Crystal record: ScIn2BN4 (Pm)

This crystal was modelled from ScAl2BN4 (Pm; itself made from AlN by substitution) by replacing Al by In.

We optimised the atoms and lattice with plane-wave PBE in VASP, keeping the symmetry. We then ran the hybrid HSE06 (VASP) and revTPSS (VASP) on the result. For comparison we relaxed it with the machine-learned potential PET-MAD-S 1.6.

Computing times, on virtual CPUs of a shared server
Method | k-points | One run
PBE (VASP) | 5×8×5 | 5.9 min on 1 CPU
revTPSS (VASP) | 5×8×5 | 11 min on 2 CPUs
HSE06 (VASP) | 3×5×3 | 14 min on 6 CPUs
PET-MAD-S 1.6 | n/a | under 1 s on 1 CPU
One run is the wall time to compute the 8-atom cell from scratch, at fixed geometry with those k-points, plus any analysis of its bands, orbitals and charges, which differs between methods.

A machine-learned potential finds that this structure, once disturbed, distorts and gains at least 203 meV per atom.

The crystal is monoclinic (Pm). Its primitive cell in POSCAR format:
ScIn2BN4
1.0
5.2498 0 0.0655
0 3.4096 0
0.0768 0 5.832
B N In Sc
1 4 2 1
Direct
0.9815 0 0.1327
0.0824 0 0.8862
0.6166 0.5 0.6691
0.0933 0.5 0.2957
0.6986 0 0.1717
0.4954 0 0.8576
0.5055 0.5 0.3203
0.0068 0.5 0.6666

Sc has 4 N at 2.05 to 2.20 Å; In has 4 N at 2.12 to 2.17 Å; B has 4 N at 1.50 to 2.05 Å.

Property | Method and value
Band gap (eV) | PBE gives 0.88, HSE06 gives 1.80, revTPSS gives 0.74
Formation energy (eV/atom) | PBE gives −0.288, PET-MAD-S 1.6 gives −0.481
Volume per atom (Å³) | PBE gives 13.05, PET-MAD-S 1.6 gives 12.74
Harmonic-mean electron mass (m_e) | PBE gives 0.190
Harmonic-mean hole mass (m_e) | PBE gives 0.83

In PBE the gap is indirect; the valence edge is mainly N p; the conduction edge is mainly N s and In s.

At 0 K, PET-MAD-S 1.6 finds it unstable, with imaginary vibration at the zone centre (down to 548i cm⁻¹).